Relaxed structures: Pd4AuAgSn4

In Pd4AuAgSn4, every Pd atom was replaced by Ni or Cu. Each began in the structure of Pd4AuAgSn4, and the atoms and the lattice relaxed within its symmetry.

Pd4AuAgSn4 (Pm), relaxed in LDA (GPAW):
{"group": "Pm", "cell": {"a": 5.544, "b": 4.422, "c": 7.573, "beta": 90.44}, "sites": [["Ag", "1b", 0.9875, 0.5, 0.3327], ["Au", "1a", 0.9798, 0, 0.8233], ["Pd", "1a", 0.2155, 0, 0.167], ["Pd", "1a", 0.4913, 0, 0.8412], ["Pd", "1b", 0.2314, 0.5, 0.6653], ["Pd", "1b", 0.4993, 0.5, 0.3333], ["Sn", "1a", 0.3163, 0, 0.5002], ["Sn", "1a", 0.7315, 0, 0.1672], ["Sn", "1b", 0.3102, 0.5, 0.0023], ["Sn", "1b", 0.7372, 0.5, 0.6677]]}

Pd4AuAgSn4 (Pm), relaxed in optB88-vdW (SIESTA):
{"group": "Pm", "cell": {"a": 5.719, "b": 4.566, "c": 7.851, "beta": 90.13}, "sites": [["Ag", "1b", 0.9891, 0.5, 0.3331], ["Au", "1a", 0.9829, 0, 0.829], ["Pd", "1a", 0.2139, 0, 0.168], ["Pd", "1a", 0.4928, 0, 0.8372], ["Pd", "1b", 0.2217, 0.5, 0.6644], ["Pd", "1b", 0.5, 0.5, 0.3323], ["Sn", "1a", 0.3228, 0, 0.5002], ["Sn", "1a", 0.7299, 0, 0.1654], ["Sn", "1b", 0.3136, 0.5, 0.0008], ["Sn", "1b", 0.7333, 0.5, 0.6696]]}

Ni4AuAgSn4 (Pm), relaxed in optB88-vdW (SIESTA):
{"group": "Pm", "cell": {"a": 5.391, "b": 4.349, "c": 7.478, "beta": 90.14}, "sites": [["Ag", "1b", 0.9876, 0.5, 0.3323], ["Au", "1a", 0.9822, 0, 0.831], ["Ni", "1a", 0.2366, 0, 0.1658], ["Ni", "1a", 0.4827, 0, 0.836], ["Ni", "1b", 0.2439, 0.5, 0.6662], ["Ni", "1b", 0.4888, 0.5, 0.3343], ["Sn", "1a", 0.3087, 0, 0.4997], ["Sn", "1a", 0.7292, 0, 0.1678], ["Sn", "1b", 0.3092, 0.5, 0.0008], ["Sn", "1b", 0.7312, 0.5, 0.6661]]}

Cu4AuAgSn4 (Pm), relaxed in optB88-vdW (SIESTA):
{"group": "Pm", "cell": {"a": 5.466, "b": 4.578, "c": 7.742, "beta": 90.14}, "sites": [["Ag", "1b", 0.995, 0.5, 0.6701], ["Au", "1a", 0.9873, 0, 0.1681], ["Cu", "1a", 0.2264, 0, 0.8376], ["Cu", "1a", 0.4899, 0, 0.1645], ["Cu", "1b", 0.2476, 0.5, 0.3369], ["Cu", "1b", 0.4986, 0.5, 0.6618], ["Sn", "1a", 0.2893, 0, 0.5003], ["Sn", "1a", 0.73, 0, 0.8305], ["Sn", "1b", 0.2914, 0.5, 0.999], ["Sn", "1b", 0.7446, 0.5, 0.3312]]}

Cu4AuAgSn4 (Pm), held on the lattice of Pd4AuAgSn4, relaxed in LDA (GPAW):
{"group": "Pm", "cell": {"a": 5.544, "b": 4.422, "c": 7.573, "beta": 90.45}, "sites": [["Ag", "1b", 0.999, 0.5, 0.33], ["Au", "1a", 0.9792, 0, 0.8337], ["Cu", "1a", 0.1983, 0, 0.1614], ["Cu", "1a", 0.4855, 0, 0.8301], ["Cu", "1b", 0.2748, 0.5, 0.6669], ["Cu", "1b", 0.508, 0.5, 0.3425], ["Sn", "1a", 0.2839, 0, 0.4962], ["Sn", "1a", 0.715, 0, 0.1686], ["Sn", "1b", 0.2975, 0.5, 0.0046], ["Sn", "1b", 0.7586, 0.5, 0.666]]}

Cu4AuAgSn4 (Pm), held on the lattice of Pd4AuAgSn4, relaxed in optB88-vdW (SIESTA):
{"group": "Pm", "cell": {"a": 5.72, "b": 4.567, "c": 7.85, "beta": 90.12}, "sites": [["Ag", "1b", 0.9944, 0.5, 0.3314], ["Au", "1a", 0.9903, 0, 0.8339], ["Cu", "1a", 0.2125, 0, 0.1647], ["Cu", "1a", 0.4922, 0, 0.8298], ["Cu", "1b", 0.2567, 0.5, 0.6674], ["Cu", "1b", 0.5006, 0.5, 0.3383], ["Sn", "1a", 0.2885, 0, 0.4987], ["Sn", "1a", 0.7227, 0, 0.1652], ["Sn", "1b", 0.2933, 0.5, 0.0031], ["Sn", "1b", 0.7487, 0.5, 0.6676]]}
